Relaxed structures: In2PAs

In In2PAs, every P atom was replaced by N or Sb. Each began in the structure of In2PAs, and the atoms and the lattice relaxed within its symmetry.

In2NAs (Pmm2), relaxed in PBE (VASP):
{"group": "Pmm2", "cell": {"a": 3.997, "b": 3.997, "c": 16.526}, "sites": [["As", "1b", 0, 0.5, 0.4269], ["As", "1b", 0, 0.5, 0.7642], ["As", "1c", 0.5, 0, 0.2247], ["In", "1a", 0, 0, 0.3259], ["In", "1a", 0, 0, 0.6632], ["In", "1a", 0, 0, 0.9941], ["In", "1d", 0.5, 0.5, 0.1228], ["In", "1d", 0.5, 0.5, 0.5288], ["In", "1d", 0.5, 0.5, 0.8652], ["N", "1b", 0, 0.5, 0.0562], ["N", "1c", 0.5, 0, 0.5957], ["N", "1c", 0.5, 0, 0.9323]]}

In2SbAs (Pmm2), relaxed in PBE (VASP):
{"group": "Pmm2", "cell": {"a": 4.541, "b": 4.541, "c": 19.187}, "sites": [["As", "1b", 0, 0.5, 0.4127], ["As", "1b", 0, 0.5, 0.7461], ["As", "1c", 0.5, 0, 0.2578], ["In", "1a", 0, 0, 0.0021], ["In", "1a", 0, 0, 0.3353], ["In", "1a", 0, 0, 0.6681], ["In", "1d", 0.5, 0.5, 0.1801], ["In", "1d", 0.5, 0.5, 0.4904], ["In", "1d", 0.5, 0.5, 0.824], ["Sb", "1b", 0, 0.5, 0.091], ["Sb", "1c", 0.5, 0, 0.5793], ["Sb", "1c", 0.5, 0, 0.9131]]}
